Relaxed structures: AuSn4

In AuSn4, every Sn atom was replaced by In, Sb or Pb. Each began in the structure of AuSn4, and the atoms and the lattice relaxed within its symmetry.

AuSb4 (C2/c), relaxed in r2SCAN:
{"group": "C2/c", "cell": {"a": 6.496, "b": 12.444, "c": 6.995, "beta": 99.6}, "sites": [["Au", "4e", 0, 0.1922, 0.75], ["Sb", "8f", 0.1941, 0.1403, 0.1633], ["Sb", "8f", 0.1945, 0.4185, 0.396]]}

AuPb4 (Ccce), unstable to distortion according to a learned potential, relaxed in r2SCAN:
{"group": "Ccce", "origin": 2, "cell": {"a": 6.971, "b": 12.234, "c": 6.836}, "sites": [["Au", "4b", 0, 0.25, 0.75], ["Pb", "16i", 0.1657, 0.1244, 0.0804]]}

AuPb4 (Ccce), held on the lattice of AuSn4, relaxed in r2SCAN:
{"group": "Ccce", "origin": 2, "cell": {"a": 6.585, "b": 11.916, "c": 6.486}, "sites": [["Au", "4b", 0, 0.25, 0.75], ["Pb", "16i", 0.1631, 0.1185, 0.0788]]}

AuPb4 (started in Ccce), held on the lattice of AuSn4, relaxed in PBEsol:
{"group": "C2/c", "cell": {"a": 6.56, "b": 11.747, "c": 6.449, "beta": 90.0}, "sites": [["Au", "4e", 0, 0.25, 0.75], ["Pb", "8f", 0.1619, 0.3812, 0.4207], ["Pb", "8f", 0.1619, 0.1188, 0.0793]]}
